Relaxed structures: In2Ga2AlAs5

The Al and In atoms of In2Ga2AlAs5 were arranged in different patterns on the sites that they share. All patterns used one cell of 20 atoms with 6 of these sites, and the atoms and the lattice relaxed.

In2Ga2AlAs5 (Imm2), Imm2 order with 40% unlike pairs, relaxed in PBEsol (VASP):
{"group": "Imm2", "cell": {"a": 4.117, "b": 4.121, "c": 29.284}, "sites": [["Al", "2a", 0, 0, 0.4027], ["As", "2b", 0, 0.5, 0.1533], ["As", "2b", 0, 0.5, 0.3563], ["As", "2b", 0, 0.5, 0.5439], ["As", "2b", 0, 0.5, 0.7468], ["As", "2b", 0, 0.5, 0.9499], ["Ga", "2a", 0, 0, 0.2], ["Ga", "2a", 0, 0, 0.9971], ["In", "2a", 0, 0, 0.5985], ["In", "2a", 0, 0, 0.8014]]}

In2Ga2AlAs5 (F222), Imm2 order with 0% unlike pairs, relaxed in PBEsol (VASP):
{"group": "F222", "cell": {"a": 5.826, "b": 5.827, "c": 29.298}, "sites": [["Al", "4a", 0, 0, 0], ["As", "4d", 0.25, 0.25, 0.75], ["As", "8h", 0.25, 0.25, 0.141], ["As", "8h", 0.25, 0.25, 0.547], ["Ga", "8g", 0, 0, 0.4057], ["In", "8g", 0, 0, 0.1957]]}
